Tetragonal PrAlO2S from first principles

PrAlO2S was built from LaTiO2S (P4/mmm; itself made from LaTiO3 by substitution) by replacing La by Pr, then replacing Ti by Al.

How was it computed?
Structure relaxed by PBE in the program VASP. Relaxed separately: the machine-learned potential PET-OMat-S.

Computing times, on virtual CPUs of a shared server
Method | k-points | One run
PBE (VASP) | 10×10×8 | 6.6 min on 1 CPU
PET-OMat-S | n/a | under 1 s on 1 CPU
One run is the wall time to compute the 5-atom cell from scratch, at fixed geometry with those k-points, plus any analysis of its bands, orbitals and charges, which differs between methods.

A machine-learned potential finds that this structure, once disturbed, distorts and gains at least 320 meV per atom. The density of states is a broadened average over interpolated bands, and can be 20% or more from the value at the Fermi level itself. In a related crystal, the density of states at E_F still moved on a denser k-mesh. The formation energy's elemental references include the S8 molecule. PBE: Without U the 4f levels lie too near the Fermi level. The spins were started parallel, and another order may lie lower.

Where are the atoms?
{"space_group": "P4/mmm (No. 123)", "abc_angstrom": [3.896, 3.896, 4.579], "angles": [90, 90, 90], "sites": [["O", "2e", 0, 0.5, 0.5], ["S", "1c", 0.5, 0.5, 0], ["Al", "1d", 0.5, 0.5, 0.5], ["Pr", "1a", 0, 0, 0]]}

What does the calculation predict?
Property | PBE | PET-OMat-S
Formation energy (eV/atom) | −2.328 | n/a
Spin moment per atom (μB) | 0.40 | n/a
Volume per atom (Å³) | 13.90 | 14.11
Bulk modulus (GPa) | n/a | 140
Density of states at E_F (states/eV per atom) | 1.28 | n/a

It has no band gap in PBE, and the states at the Fermi level are mainly Pr f.

What is known of its stability?
At 0 K, PET-OMat-S finds it unstable, with imaginary vibration at the zone centre (down to 204i cm⁻¹).